Relaxed structures: La3Te4

In La3Te4, one Te atom in 16 was replaced by Se, Br or I. All runs used one cell of 28 atoms, in which the atoms and the lattice relaxed.

La3Te4 (I-43d), relaxed in r2SCAN:
{"group": "I-43d", "cell": {"a": 9.717}, "sites": [["La", "12a", 0, 0.25, 0.375], ["Te", "16c", 0.075, 0.075, 0.075]]}

La3Te4 (I-43d), relaxed in HSE06:
{"group": "I-43d", "cell": {"a": 9.649}, "sites": [["La", "12a", 0, 0.25, 0.375], ["Te", "16c", 0.0758, 0.0758, 0.0758]]}

Se substituting for Te in La3Te4 (I-43d), 1 in 16, relaxed in r2SCAN:
{"group": "R3", "cell": {"a": 13.705, "c": 16.744}, "sites": [["La", "9b", 0.166, 0.7078, 0.9581], ["La", "9b", 0.1664, 0.458, 0.7086], ["La", "9b", 0.1702, 0.4612, 0.2107], ["La", "9b", 0.1726, 0.7074, 0.455], ["Se", "3a", 0, 0, 0.6784], ["Te", "3a", 0, 0, 0.1747], ["Te", "3a", 0, 0, 0.425], ["Te", "3a", 0, 0, 0.9247], ["Te", "9b", 0.0494, 0.6001, 0.7749], ["Te", "9b", 0.0501, 0.4501, 0.0257], ["Te", "9b", 0.0503, 0.4503, 0.5254], ["Te", "9b", 0.0507, 0.5993, 0.2738]]}

Se substituting for Te in La3Te4 (I-43d), 1 in 16, relaxed in PBEsol:
{"group": "R3", "cell": {"a": 13.436, "c": 16.419}, "sites": [["La", "9b", 0.1664, 0.7083, 0.9583], ["La", "9b", 0.1666, 0.4584, 0.7088], ["La", "9b", 0.1704, 0.462, 0.2114], ["La", "9b", 0.1719, 0.7069, 0.4545], ["Se", "3a", 0, 0, 0.6735], ["Te", "3a", 0, 0, 0.1724], ["Te", "3a", 0, 0, 0.4224], ["Te", "3a", 0, 0, 0.9223], ["Te", "9b", 0.0506, 0.6034, 0.7761], ["Te", "9b", 0.0507, 0.6019, 0.2742], ["Te", "9b", 0.0517, 0.448, 0.5263], ["Te", "9b", 0.0522, 0.4488, 0.0268]]}

Se substituting for Te in La3Te4 (I-43d), 1 in 16, relaxed in HSE06:
{"group": "R3", "cell": {"a": 13.616, "c": 16.62}, "sites": [["La", "9b", 0.1663, 0.708, 0.9582], ["La", "9b", 0.1668, 0.4582, 0.7087], ["La", "9b", 0.1712, 0.462, 0.2111], ["La", "9b", 0.1732, 0.7077, 0.455], ["Se", "3a", 0, 0, 0.6764], ["Te", "3a", 0, 0, 0.1738], ["Te", "3a", 0, 0, 0.4235], ["Te", "3a", 0, 0, 0.9239], ["Te", "9b", 0.0498, 0.601, 0.7754], ["Te", "9b", 0.0507, 0.4497, 0.0261], ["Te", "9b", 0.0508, 0.6001, 0.274], ["Te", "9b", 0.0508, 0.4499, 0.5257]]}

Br substituting for Te in La3Te4 (I-43d), 1 in 16, relaxed in r2SCAN:
{"group": "R3", "cell": {"a": 13.675, "c": 17.049}, "sites": [["Br", "3a", 0, 0, 0.7081], ["La", "9b", 0.1548, 0.4469, 0.1971], ["La", "9b", 0.1589, 0.7042, 0.9556], ["La", "9b", 0.1639, 0.4545, 0.708], ["La", "9b", 0.1646, 0.7132, 0.4643], ["Te", "3a", 0, 0, 0.1785], ["Te", "3a", 0, 0, 0.4266], ["Te", "3a", 0, 0, 0.9321], ["Te", "9b", 0.045, 0.4457, 0.021], ["Te", "9b", 0.0521, 0.4536, 0.5243], ["Te", "9b", 0.0524, 0.6046, 0.7717], ["Te", "9b", 0.0613, 0.794, 0.6095]]}

Br substituting for Te in La3Te4 (I-43d), 1 in 16, relaxed in PBEsol:
{"group": "R3", "cell": {"a": 13.434, "c": 16.604}, "sites": [["Br", "3a", 0, 0, 0.6979], ["La", "9b", 0.1579, 0.4494, 0.2002], ["La", "9b", 0.1623, 0.7059, 0.9568], ["La", "9b", 0.1652, 0.4566, 0.7082], ["La", "9b", 0.1656, 0.7115, 0.4631], ["Te", "3a", 0, 0, 0.174], ["Te", "3a", 0, 0, 0.4239], ["Te", "3a", 0, 0, 0.926], ["Te", "9b", 0.0481, 0.4456, 0.0227], ["Te", "9b", 0.0531, 0.4514, 0.5251], ["Te", "9b", 0.0537, 0.6065, 0.7733], ["Te", "9b", 0.0595, 0.7899, 0.61]]}

Br substituting for Te in La3Te4 (I-43d), 1 in 16, relaxed in HSE06:
{"group": "R3", "cell": {"a": 13.579, "c": 16.987}, "sites": [["Br", "3a", 0, 0, 0.7106], ["La", "9b", 0.1538, 0.4473, 0.1957], ["La", "9b", 0.1571, 0.7033, 0.9549], ["La", "9b", 0.164, 0.4546, 0.7084], ["La", "9b", 0.1649, 0.7144, 0.4653], ["Te", "3a", 0, 0, 0.1779], ["Te", "3a", 0, 0, 0.4235], ["Te", "3a", 0, 0, 0.9327], ["Te", "9b", 0.0439, 0.444, 0.0204], ["Te", "9b", 0.0524, 0.4536, 0.5245], ["Te", "9b", 0.0524, 0.6055, 0.7721], ["Te", "9b", 0.0598, 0.7939, 0.6104]]}

I substituting for Te in La3Te4 (I-43d), 1 in 16, relaxed in r2SCAN:
{"group": "R3", "cell": {"a": 13.74, "c": 16.974}, "sites": [["I", "3a", 0, 0, 0.6899], ["La", "9b", 0.1543, 0.448, 0.1998], ["La", "9b", 0.1609, 0.7118, 0.4639], ["La", "9b", 0.1618, 0.7062, 0.957], ["La", "9b", 0.1657, 0.4567, 0.7082], ["Te", "3a", 0, 0, 0.1783], ["Te", "3a", 0, 0, 0.429], ["Te", "3a", 0, 0, 0.9284], ["Te", "9b", 0.0469, 0.4472, 0.0222], ["Te", "9b", 0.0517, 0.4529, 0.5241], ["Te", "9b", 0.0523, 0.6022, 0.7733], ["Te", "9b", 0.0586, 0.6037, 0.2764]]}

I substituting for Te in La3Te4 (I-43d), 1 in 16, relaxed in PBEsol:
{"group": "R3", "cell": {"a": 13.48, "c": 16.549}, "sites": [["I", "3a", 0, 0, 0.68], ["La", "9b", 0.1592, 0.4517, 0.2031], ["La", "9b", 0.1632, 0.7107, 0.4629], ["La", "9b", 0.1651, 0.7076, 0.9578], ["La", "9b", 0.167, 0.4583, 0.7082], ["Te", "3a", 0, 0, 0.1736], ["Te", "3a", 0, 0, 0.4248], ["Te", "3a", 0, 0, 0.9226], ["Te", "9b", 0.0497, 0.4469, 0.0241], ["Te", "9b", 0.0526, 0.4504, 0.5252], ["Te", "9b", 0.0533, 0.6044, 0.7748], ["Te", "9b", 0.0572, 0.6059, 0.277]]}

I substituting for Te in La3Te4 (I-43d), 1 in 16, relaxed in HSE06:
{"group": "R3", "cell": {"a": 13.644, "c": 16.916}, "sites": [["I", "3a", 0, 0, 0.6938], ["La", "9b", 0.152, 0.4472, 0.1978], ["La", "9b", 0.1589, 0.7047, 0.9562], ["La", "9b", 0.1613, 0.7132, 0.465], ["La", "9b", 0.1655, 0.4563, 0.7088], ["Te", "3a", 0, 0, 0.1783], ["Te", "3a", 0, 0, 0.4268], ["Te", "3a", 0, 0, 0.9296], ["Te", "9b", 0.0457, 0.4452, 0.0212], ["Te", "9b", 0.0525, 0.4536, 0.5243], ["Te", "9b", 0.0526, 0.6034, 0.7734], ["Te", "9b", 0.0609, 0.6053, 0.2773]]}
